Relaxed structures: ScTi4TaGa8

A uniaxial stress strained ScTi4TaGa8 along [001]. Positive strain is tensile. Indices refer to the conventional cell of the ordered crystal (C2/m). On the tetragonal axes of the simpler crystal in which Sc and Ta aren't told apart, [001] is of the type <101>. The atoms and the rest of the lattice relaxed, so that the only stress is the imposed one.

ScTi4TaGa8 (C2/m), -1% uniaxial strain along [001], relaxed in PBE (VASP):
{"group": "C2/m", "cell": {"a": 8.485, "b": 6.564, "c": 8.421, "beta": 100.1}, "sites": [["Ga", "8j", 0.1479, 0.303, 0.8444], ["Ga", "8j", 0.1521, 0.1997, 0.353], ["Sc", "2a", 0, 0, 0], ["Ta", "2d", 0, 0.5, 0.5], ["Ti", "4i", 0.1251, 0, 0.6249], ["Ti", "4i", 0.1257, 0.5, 0.127]]}

ScTi4TaGa8 (C2/m), -2% uniaxial strain along [001], relaxed in PBE (VASP):
{"group": "C2/m", "cell": {"a": 8.496, "b": 6.589, "c": 8.336, "beta": 99.94}, "sites": [["Ga", "8j", 0.1487, 0.3032, 0.8453], ["Ga", "8j", 0.1523, 0.1994, 0.3533], ["Sc", "2a", 0, 0, 0], ["Ta", "2d", 0, 0.5, 0.5], ["Ti", "4i", 0.1248, 0, 0.6262], ["Ti", "4i", 0.1248, 0.5, 0.1284]]}

ScTi4TaGa8 (C2/m), -3% uniaxial strain along [001], relaxed in PBE (VASP):
{"group": "C2/m", "cell": {"a": 8.509, "b": 6.615, "c": 8.251, "beta": 99.76}, "sites": [["Ga", "8j", 0.1496, 0.3034, 0.8464], ["Ga", "8j", 0.1525, 0.1991, 0.3536], ["Sc", "2a", 0, 0, 0], ["Ta", "2d", 0, 0.5, 0.5], ["Ti", "4i", 0.1237, 0.5, 0.1299], ["Ti", "4i", 0.1244, 0, 0.6275]]}

ScTi4TaGa8 (C2/m), -3% uniaxial strain along [001], other dimensions held, relaxed in PBE (VASP):
{"group": "C2/m", "cell": {"a": 8.467, "b": 6.539, "c": 8.251, "beta": 99.93}, "sites": [["Ga", "8j", 0.1495, 0.3032, 0.8462], ["Ga", "8j", 0.1527, 0.1988, 0.3531], ["Sc", "2a", 0, 0, 0], ["Ta", "2d", 0, 0.5, 0.5], ["Ti", "4i", 0.124, 0.5, 0.1291], ["Ti", "4i", 0.1243, 0, 0.6268]]}
